Relaxed structures: TiPdCdZn

Superlattices of TiPdCdZn and HfPdCdZn were built with (001) interfaces. Each has n planes of Ti and then n of Hf, and n was varied. Indices refer to the conventional cell of the ordered crystal (Pmm2). Each stands free: its atoms and lattice relaxed, so the two kinds of layer share one in-plane lattice. The two pure crystals are given unstrained, in the same structure.

HfTiPd2Cd2Zn2 (Pmm2), 2 + 2 superlattice, relaxed in PBEsol (VASP):
{"group": "Pmm2", "cell": {"a": 3.124, "b": 4.63, "c": 18.383}, "sites": [["Cd", "1b", 0, 0.5, 0.1771], ["Cd", "1b", 0, 0.5, 0.432], ["Cd", "1b", 0, 0.5, 0.6782], ["Cd", "1b", 0, 0.5, 0.9235], ["Hf", "1a", 0, 0, 0.0673], ["Hf", "1a", 0, 0, 0.3245], ["Pd", "1c", 0.5, 0, 0.2001], ["Pd", "1c", 0.5, 0, 0.4571], ["Pd", "1c", 0.5, 0, 0.7001], ["Pd", "1c", 0.5, 0, 0.9429], ["Ti", "1a", 0, 0, 0.5743], ["Ti", "1a", 0, 0, 0.817], ["Zn", "1d", 0.5, 0.5, 0.048], ["Zn", "1d", 0.5, 0.5, 0.3019], ["Zn", "1d", 0.5, 0.5, 0.5551], ["Zn", "1d", 0.5, 0.5, 0.8007]]}
